SiV2MoO10 (P-4)

The starting structure is that of VPO5 (P4/n), with P replaced by equal parts of Si and Mo in one ordered arrangement.

How was it computed?
Structure relaxed by PBE+D3(BJ) in the program VASP. Relaxed separately: the machine-learned potential PET-MAD-S 1.6+D3(BJ).

Computing times, on virtual CPUs of a shared server
Method | k-points | One run
PBE+D3(BJ) (VASP) | 4×4×5 | 3 min on 1 CPU
PET-MAD-S 1.6+D3(BJ) | n/a | under 1 s on 1 CPU
One run is the wall time to compute the 14-atom cell from scratch, at fixed geometry with those k-points, plus any analysis of its bands, orbitals and charges, which differs between methods.

Where are the atoms?
{"space_group": "P-4 (No. 81)", "abc_angstrom": [6.286, 6.286, 4.44], "angles": [90, 90, 90], "sites": [["O", "4h", 0.2914, 0.5697, 0.2565], ["O", "2g", 0.5, 0, 0.1703], ["O", "4h", 0.047, 0.2197, 0.3015], ["Si", "1b", 0, 0, 0.5], ["V", "2g", 0, 0.5, 0.1908], ["Mo", "1d", 0.5, 0.5, 0.5]]}

V has 5 O at 1.60 to 1.91 Å; Si has 4 O at 1.66 Å; Mo has 4 O at 1.76 Å.

What does the calculation predict?
Property | PBE+D3(BJ) | PET-MAD-S 1.6+D3(BJ)
Band gap (eV) | 1.69 | n/a
Formation energy (eV/atom) | −2.218 | n/a
Volume per atom (Å³) | 12.53 | 12.15
Mean static permittivity | 12.8 | n/a
Bulk modulus (GPa) | 36 | 42
Harmonic-mean hole mass (m_e) | 3.09 | n/a
Mean electronic permittivity | 4.96 | n/a
Shear modulus (GPa) | 34 | 40
Highest TO phonon at Γ (cm⁻¹) | 1010 | 1031

In PBE+D3(BJ) the gap is nearly direct; the valence edge is mainly O p; the conduction edge is mainly V d. Local-orbital vdW-DF-C09 in the program SIESTA disagrees on the harmonic-mean hole mass, giving 2.25 m_e.

What is known of its stability?
At 0 K, PBE+D3(BJ) finds no imaginary vibration at the zone centre.